Monoclinic Ba3SrZr4O12 from first principles

Ba3SrZr4O12 was modelled from SrZrO3 (Pm-3m) by relaxing it anew from a structure of space group Pnma, then replacing 75% of the Sr by Ba in an ordered pattern.

The geometry is from PBE (VASP, 520 eV cutoff) under symmetry constraints. Values from the machine-learned potential SevenNet-l3i5 follow a separate relaxation.

Computing times, on virtual CPUs of a shared server
Method | k-points | One run
PBE (VASP) | 3×3×4 | 3.9 min on 2 CPUs
SevenNet-l3i5 | n/a | 1 s on 1 CPU
One run is the wall time to compute the 20-atom cell from scratch, at fixed geometry with those k-points, plus any analysis of its bands, orbitals and charges, which differs between methods.

data_Ba3SrZr4O12
_symmetry_space_group_name_H-M 'Pm'
_symmetry_Int_Tables_number 6
_cell_length_a 5.965
_cell_length_b 8.409
_cell_length_c 5.968
_cell_angle_alpha 90
_cell_angle_beta 90.28
_cell_angle_gamma 90
loop_
_atom_site_label
_atom_site_fract_x
_atom_site_fract_y
_atom_site_fract_z
O1 0.2527 0.2616 0.753
O2 0.2459 0.2265 0.2535
O3 0.7616 0.2826 0.738
O4 0.7431 0.2441 0.2436
O5 0.016 0.5 0.0494
O6 0.5156 0 0.5337
O7 0.4674 0.5 0.468
O8 0.9819 0 0.9705
Ba1 0.5016 0.5 0
Ba2 0.9995 0 0.4996
Sr1 0.0123 0.5 0.498
Ba3 0.4968 0 0.004
Zr1 0.0001 0.2522 0.0002
Zr2 0.5011 0.2521 0.5001

Property | PBE | SevenNet-l3i5
Band gap (eV) | 3.29 | n/a
Formation energy (eV/atom) | −3.292 | −3.226
Volume per atom (Å³) | 14.97 | 15.14
Bulk modulus (GPa) | n/a | 142
Harmonic-mean electron mass (m_e) | 0.575 | n/a

In PBE the gap is nearly direct in this ordered cell; the valence edge is mainly O p; the conduction edge is mainly Zr d.

At 0 K, SevenNet-l3i5 finds no imaginary vibration in a supercell of 80 atoms. Its PBE energy of mixing from SrZrO3 and BaZrO3 in the Pnma structure is +9 meV/atom.